Trigonal H4SnNI3 from first principles

H4SnNI3 was built from H4GeNCl3 (R3) by replacing Cl by I, then replacing Ge by Sn.

Method
The geometry is from HSE06+D3 (VASP, 520 eV cutoff) under symmetry constraints. Values from r2SCAN+D3(BJ) (VASP) follow a separate relaxation.

Computing times, on virtual CPUs of a shared Intel Xeon server
Method | k-points | One run
HSE06+D3 (VASP) | 3×3×3 | 6 min on 2 CPUs
r2SCAN+D3(BJ) (VASP) | 4×4×4 | 2.3 min on 1 CPU
r2SCAN+rVV10 (VASP) | 4×4×4 | 3.9 min on 1 CPU
One run is the wall time to compute the 9-atom cell from scratch, at fixed geometry with those k-points, plus any analysis of its bands, orbitals and charges, which differs between methods. Semilocal runs correct the energies, forces and stresses of HSE06+D3 (VASP) for a coarse k-mesh, and a single run's time leaves them out.

A machine-learned potential finds that this structure, once disturbed, distorts and gains at least 12 meV per atom. Spin-orbit coupling is left out of the properties listed below, though the crystal holds I. The formation energy's elemental references include the I2 molecule. HSE06+D3 (VASP): In tests on layered crystals, this functional mostly had a layer's own lattice within 1%, but put the layers 2 to 3% too far apart. The HSE06+D3 k-mesh is coarse, which can put its gap about 0.05 eV off.

Structure
The crystal is trigonal (R3). Its primitive cell in POSCAR format:
H4SnNI3
1.0
4.1364 2.3881 4.0827
-4.1364 2.3881 4.0827
0 -4.7763 4.0827
H N I Sn
4 1 3 1
Direct
0.0834 0.0834 0.0834
0.0931 0.8576 0.9662
0.9662 0.0931 0.8576
0.8576 0.9662 0.0931
0.9998 0.9998 0.9998
0.3428 0.4876 0.9191
0.9191 0.3428 0.4876
0.4876 0.9191 0.3428
0.4524 0.4524 0.4524

Properties
Property | Method and value
Band gap (eV) | HSE06+D3 gives 1.86, r2SCAN+D3(BJ) gives 1.64
Formation energy (eV/atom) | r2SCAN+D3(BJ) gives −0.600
Volume per atom (Å³) | HSE06+D3 gives 26.89, r2SCAN+D3(BJ) gives 26.82

In HSE06+D3 the gap is indirect. PBEsol+D3 in the program GPAW disagrees on the band gap, giving 0.81 eV. VdW-DF2 in the program VASP disagrees on the volume per atom, giving 29.98 Å³.

Stability
At 0 K, vdW-DF2 in the program VASP finds no imaginary vibration at the zone centre, though the machine-learned potential PET-OMAD-S+D3(BJ) finds a vibration that is very soft or unstable.